Relaxed structures: Zr2AlC

In Zr2AlC, every Zr atom was replaced by Nb or Hf. Each began in the structure of Zr2AlC, and the atoms and the lattice relaxed within its symmetry.

Zr2AlC (P63/mmc), relaxed in rev-vdW-DF2 (CP2K):
{"group": "P6_3/mmc", "cell": {"a": 3.311, "c": 14.562}, "sites": [["Al", "2d", "1/3", "2/3", 0.75], ["C", "2a", 0, 0, 0], ["Zr", "4f", "1/3", "2/3", 0.0866]]}

Hf2AlC (P63/mmc), relaxed in rev-vdW-DF2 (CP2K):
{"group": "P6_3/mmc", "cell": {"a": 3.256, "c": 14.324}, "sites": [["Al", "2d", "1/3", "2/3", 0.75], ["C", "2a", 0, 0, 0], ["Hf", "4f", "1/3", "2/3", 0.0865]]}
